Crystal record: HfZrWNb2N5 (Imm2)

HfZrWNb2N5 was modelled from Zr2TaNb2N5 (Imm2; itself made from NbN by substitution) by replacing 50% of the Zr by Hf in an ordered pattern, then replacing Ta by W.

How was it computed?
The geometry is from PBE (VASP, 520 eV cutoff) under symmetry constraints. Values from the machine-learned potential SevenNet-l3i5 follow a separate relaxation.

Computing times, on virtual CPUs of a shared server
Method | k-points | One run
PBE (VASP) | 10×10×10 | 2.5 min on 8 CPUs
r2SCAN (VASP) | 10×10×10 | 7.1 min on 8 CPUs
SevenNet-l3i5 | n/a | 1 s on 1 CPU
One run is the wall time to compute the 10-atom cell from scratch, at fixed geometry with those k-points, plus any analysis of its bands, orbitals and charges, which differs between methods.

A machine-learned potential finds that this structure, once disturbed, distorts and gains at least 34 meV per atom. The density of states is a broadened average over interpolated bands, and can be 20% or more from the value at the Fermi level itself.

Where are the atoms?
data_HfZrWNb2N5
_symmetry_space_group_name_H-M 'Imm2'
_symmetry_Int_Tables_number 44
_cell_length_a 3.128
_cell_length_b 4.414
_cell_length_c 16.156
_cell_angle_alpha 90
_cell_angle_beta 90
_cell_angle_gamma 90
loop_
_atom_site_label
_atom_site_fract_x
_atom_site_fract_y
_atom_site_fract_z
N1 0 0 0.9929
N2 0 0 0.5979
N3 0 0 0.2062
N4 0 0 0.7972
N5 0 0 0.407
Hf1 0 0.5 0.0017
Zr1 0 0.5 0.1973
Nb1 0.5 0 0.1016
Nb2 0.5 0 0.3098
W1 0 0.5 0.3882

What does the calculation predict?
Property | PBE | SevenNet-l3i5
Formation energy (eV/atom) | −1.082 | −1.082
Volume per atom (Å³) | 11.15 | 11.31
Density of states at E_F (states/eV per atom) | 0.35 | n/a

It has no band gap in PBE, and the states at the Fermi level are mainly Nb d and W d.

What is known of its stability?
At 0 K, SevenNet-l3i5 finds it unstable, with imaginary vibration at the zone centre (down to 95i cm⁻¹).